ScCrV2O8 (C2/m)

The starting structure is that of Cr3TlO8 (C2/m), with the Cr on one of its sites replaced by V, and Tl replaced by Sc.

VASP relaxed the atoms and the lattice in PBE+U, with PBE PAW potentials (O, Sc_sv, V_pv, Cr_pv), a 520 eV cutoff, Gaussian smearing of 0.05 eV, U = 3.25 eV on V d, U = 3.7 eV on Cr d and 5×5×4 k-points along the computed cell's own vectors. r2SCAN was run once at that geometry, with no U, from the same starting spins. Its potential for Cr has the 3p shell in the core. The spins are collinear and spin–orbit coupling is left out, so no moment has an orbital part. An atom's moment is the part within a sphere round it, so the atoms' moments needn't add up to the cell's. In a test, such moments on V to Ni lay typically 0.2 to 0.4 μB from measured ordered moments. In a test, a search of spin orders like the one below ended with antiparallel spins for three in four known antiferromagnets, and with parallel ones for seven in eight ferromagnets.

Computing times, on virtual CPUs of a shared Intel Xeon server
Method | k-points | Work | Runs | Total CPU time
PBE+U (VASP) | 5×5×4 | 1 cell of 12 atoms, relaxed | 6 | 3.7 h
r2SCAN (VASP) | 5×5×4 | 1 cell of 12 atoms, fixed geometry | 1 | 21 min
A total includes any relaxation, mostly from another method's geometry, and further runs for band edges, spin states, other properties or references, whose cells and meshes can differ.

The atoms moved far, or the cell changed much in shape, as it relaxed. So its bonds may not be those of the starting structure. The PBE+U formation energy is against the pure elements, each relaxed by the same method but with no U on V or Cr. It includes the fitted corrections of Wang et al. (2021) that the Materials Project uses: −0.687 eV for each O, −1.700 eV for each V and −1.999 eV for each Cr. In a test on known compounds, such values lay typically 0.05 eV per atom from measured enthalpies, and over 0.18 in one case of ten. It doesn't show whether the crystal is stable against other compounds.

The crystal is monoclinic, C2/m (No. 12), with a = 8.517 Å, b = 5.706 Å, c = 6.381 Å, β = 90.3°. These and the sites are of the conventional cell, and the computed one has 12 atoms.

Element | Site | Position | Spin moment in PBE+U (μB) | Spin moment in r2SCAN (μB)
O | 4i | 0.7679, 0, 0.0337 | −0.04 | −0.03
O | 4i | 0.2453, 0, 0.5407 | −0.01 | 0.00
O | 8j | 0.0251, 0.2362, 0.2388 | −0.02 | −0.01
Sc | 2c | 0, 0, 1/2 | 0.00 | 0.01
V | 4i | 0.6434, 0, 0.2392 | 0.07 | 0.08
Cr | 2a | 0, 0, 0 | 2.91 | 2.84

Property | Method and value
Net spin moment of the 12-atom cell | PBE+U gives 3.00 μB, r2SCAN gives 2.99 μB
Formation energy | PBE+U gives −2.703 eV/atom
Volume | PBE+U gives 12.92 Å³ per atom

In PBE+U the state given has parallel spins, and a gap at the computed k-points. Its spins started with sizes of 3 μB on V and 4 μB on Cr. The crystal was first relaxed from a start with parallel spins, and two other patterns of signs were then tried at that geometry. The first state is the one given. The nearest other had antiparallel spins that cancel, and lay within 1 meV per atom of Cr of it, above or below. So small a difference leaves the true order open. The relaxation kept the symmetry of the atoms and their starting spins. Any distortions of under 0.02 Å were then averaged out.